Relaxed structures: CoSi2

The outermost plane of Si on both faces of a (110) film of CoSi2 was replaced by Fe or Cu. The film has 12 atoms in its cell. They relaxed, at the in-plane lattice that an earlier step gave it.

A (110) film of CoSi2, about 8 Å thick, relaxed in PBEsol (GPAW):
12
Lattice="5.3129 0 0 0 3.7568 0 0 0 18.6496" pbc="T T F"
Si 1.318 0 6.538
Si 3.995 0 6.538
Co 2.656 1.878 6.46
Si 1.341 1.878 8.343
Si 3.972 1.878 8.343
Co 0 0 8.418
Co 2.656 1.878 10.232
Si 1.315 0 10.307
Si 3.998 0 10.307
Si 1.338 1.878 12.112
Si 3.975 1.878 12.112
Co 0 0 12.189

A (110) film of CoSi2, about 8 Å thick, with Fe for the outermost Si, spin-polarized, relaxed in PBEsol (GPAW):
12
Lattice="5.3129 0 0 0 3.7568 0 0 0 18.6984" pbc="T T F"
Fe 1.348 0 6.491
Fe 3.965 0 6.491
Co 2.656 1.878 6.604
Co 0 0 8.389
Si 1.336 1.878 8.41
Si 3.977 1.878 8.41
Si 1.32 0 10.289
Si 3.993 0 10.289
Co 2.656 1.878 10.309
Co 0 0 12.095
Fe 1.309 1.878 12.208
Fe 4.004 1.878 12.208

A (110) film of CoSi2, about 8 Å thick, with Cu for the outermost Si, spin-polarized, relaxed in PBEsol (GPAW):
12
Lattice="5.3129 0 0 0 3.7568 0 0 0 18.6984" pbc="T T F"
Cu 1.322 0 6.529
Cu 3.991 0 6.529
Co 2.656 1.878 6.619
Si 1.324 1.878 8.382
Si 3.988 1.878 8.382
Co 0 0 8.479
Co 2.656 1.878 10.22
Si 1.332 0 10.316
Si 3.981 0 10.316
Co 0 0 12.08
Cu 1.334 1.878 12.169
Cu 3.978 1.878 12.169
